Relaxed structures: B2NP

Biaxial strain was applied to B2NP in the (001) plane. Positive strain is tensile. Indices refer to the conventional cell of the ordered crystal (I-42d). The atoms and the rest of the lattice relaxed, so that the only stress is the imposed one.

B2NP (I-42d), relaxed in SOGGA11 (VASP):
{"group": "I-42d", "cell": {"a": 4.088, "c": 8.045}, "sites": [["B", "8d", 0.1842, 0.25, 0.625], ["N", "4b", 0, 0, 0.5], ["P", "4a", 0, 0, 0]]}

B2NP (I-42d), -1.2% biaxial strain in the (001) plane, relaxed in r2SCAN (VASP):
{"group": "I-42d", "cell": {"a": 4.066, "c": 8.169}, "sites": [["B", "8d", 0.1897, 0.25, 0.625], ["N", "4b", 0, 0, 0.5], ["P", "4a", 0, 0, 0]]}

B2NP (I-42d), -1.2% biaxial strain in the (001) plane, relaxed in PBEsol (Quantum ESPRESSO):
{"group": "I-42d", "cell": {"a": 4.055, "c": 8.123}, "sites": [["B", "8d", 0.1861, 0.25, 0.625], ["N", "4b", 0, 0, 0.5], ["P", "4a", 0, 0, 0]]}

B2NP (I-42d), -1.2% biaxial strain in the (001) plane, relaxed in SOGGA11 (VASP):
{"group": "I-42d", "cell": {"a": 4.039, "c": 8.1}, "sites": [["B", "8d", 0.1839, 0.25, 0.625], ["N", "4b", 0, 0, 0.5], ["P", "4a", 0, 0, 0]]}

B2NP (I-42d), -2.4% biaxial strain in the (001) plane, relaxed in r2SCAN (VASP):
{"group": "I-42d", "cell": {"a": 4.017, "c": 8.215}, "sites": [["B", "8d", 0.1892, 0.25, 0.625], ["N", "4b", 0, 0, 0.5], ["P", "4a", 0, 0, 0]]}

B2NP (I-42d), -2.4% biaxial strain in the (001) plane, relaxed in PBEsol (Quantum ESPRESSO):
{"group": "I-42d", "cell": {"a": 4.006, "c": 8.175}, "sites": [["B", "8d", 0.1856, 0.25, 0.625], ["N", "4b", 0, 0, 0.5], ["P", "4a", 0, 0, 0]]}

B2NP (I-42d), -2.4% biaxial strain in the (001) plane, relaxed in SOGGA11 (VASP):
{"group": "I-42d", "cell": {"a": 3.99, "c": 8.154}, "sites": [["B", "8d", 0.1836, 0.25, 0.625], ["N", "4b", 0, 0, 0.5], ["P", "4a", 0, 0, 0]]}

B2NP (I-42d), -3.6% biaxial strain in the (001) plane, relaxed in r2SCAN (VASP):
{"group": "I-42d", "cell": {"a": 3.967, "c": 8.261}, "sites": [["B", "8d", 0.1887, 0.25, 0.625], ["N", "4b", 0, 0, 0.5], ["P", "4a", 0, 0, 0]]}

B2NP (I-42d), -3.6% biaxial strain in the (001) plane, relaxed in PBEsol (Quantum ESPRESSO):
{"group": "I-42d", "cell": {"a": 3.957, "c": 8.227}, "sites": [["B", "8d", 0.185, 0.25, 0.625], ["N", "4b", 0, 0, 0.5], ["P", "4a", 0, 0, 0]]}

B2NP (I-42d), -3.6% biaxial strain in the (001) plane, relaxed in SOGGA11 (VASP):
{"group": "I-42d", "cell": {"a": 3.941, "c": 8.207}, "sites": [["B", "8d", 0.1832, 0.25, 0.625], ["N", "4b", 0, 0, 0.5], ["P", "4a", 0, 0, 0]]}

B2NP (I-42d), -3.6% biaxial strain in the (001) plane, other dimensions held, relaxed in r2SCAN (VASP):
{"group": "I-42d", "cell": {"a": 3.967, "c": 8.123}, "sites": [["B", "8d", 0.1881, 0.25, 0.625], ["N", "4b", 0, 0, 0.5], ["P", "4a", 0, 0, 0]]}

B2NP (I-42d), -3.6% biaxial strain in the (001) plane, other dimensions held, relaxed in PBEsol (Quantum ESPRESSO):
{"group": "I-42d", "cell": {"a": 3.957, "c": 8.071}, "sites": [["B", "8d", 0.1845, 0.25, 0.625], ["N", "4b", 0, 0, 0.5], ["P", "4a", 0, 0, 0]]}

B2NP (I-42d), -3.6% biaxial strain in the (001) plane, other dimensions held, relaxed in SOGGA11 (VASP):
{"group": "I-42d", "cell": {"a": 3.941, "c": 8.045}, "sites": [["B", "8d", 0.1829, 0.25, 0.625], ["N", "4b", 0, 0, 0.5], ["P", "4a", 0, 0, 0]]}
